Mg4TbNi4Al4 (I4/mmm)

The starting structure is that of DyCu4Al8 (C2/m), with Dy replaced by Tb, Cu replaced by Ni, and the Al on one of its sites replaced by Mg.

VASP relaxed the atoms and the lattice in PBE, with PBE PAW potentials (Mg, Al, Ni_pv, Tb_3), a 520 eV cutoff, Gaussian smearing of 0.1 eV and 6×6×6 k-points along the computed cell's own vectors. The spins are collinear and spin–orbit coupling is left out, so no moment has an orbital part. An atom's moment is the part within a sphere round it, so the atoms' moments needn't add up to the cell's.

Computing times, on virtual CPUs of a shared Intel Xeon server
Method | k-points | Work | Runs | Total CPU time
PBE (VASP) | 6×6×6 | 1 cell of 13 atoms, relaxed | 6 | 2.9 h
A total includes any relaxation, mostly from another method's geometry, and further runs for band edges, spin states, other properties or references, whose cells and meshes can differ.

The 4f electrons of Tb are frozen in the core, as in Tb³⁺, so no computed moment includes theirs. By Hund's rules the free ion has 9 μB, from spin and orbit together, and a crystal's field can lower that. The PBE formation energy is against the pure elements, each relaxed by the same method, and has no fitted corrections. In a test on known compounds, such values lay typically 0.05 eV per atom from measured enthalpies, and over 0.18 in one case of ten. It doesn't show whether the crystal is stable against other compounds.

The crystal is tetragonal (I4/mmm). Its 13-atom cell in fractional coordinates:
a, b, c = 6.817, 6.817, 6.817 Å; α, β, γ = 98.43°, 98.43°, 134.99°
Mg 0.7254 0.5 0.2254
Mg 0.5 0.7254 0.2254
Mg 0.5 0.2746 0.7746
Mg 0.2746 0.5 0.7746
Al 0 0.3419 0.3419
Al 0.3419 0 0.3419
Al 0.6581 0 0.6581
Al 0 0.6581 0.6581
Ni 0.5 0 0
Ni 0 0.5 0
Ni 0.5 0.5 0.5
Ni 0 0 0.5
Tb 0 0 0

Spin moments in μB, without the 4f electrons of Tb, in the same order of atoms:
PBE: 0.00 0.00 0.00 0.00 0.00 0.00 0.00 0.00 0.00 0.00 0.00 0.00 0.00

Property | Method and value
Net spin moment of the 13-atom cell, without the 4f electrons of Tb | PBE gives 0.00 μB
Formation energy | PBE gives −0.295 eV/atom
Volume | PBE gives 15.92 Å³ per atom

In PBE the state given has no atom with a moment of 0.1 μB or more, and no gap or one of under 0.1 eV. Its spins started with sizes of 1.5 μB on Ni. The crystal was first relaxed from a start with parallel spins, and two other patterns of signs were then tried at that geometry. Both ended with much the same moments as the first. An order that wasn't tried may lie lower. The relaxation kept the symmetry of the atoms and their starting spins. Any distortions of under 0.02 Å were then averaged out. The crystal started in the space group C2/m and ended in I4/mmm.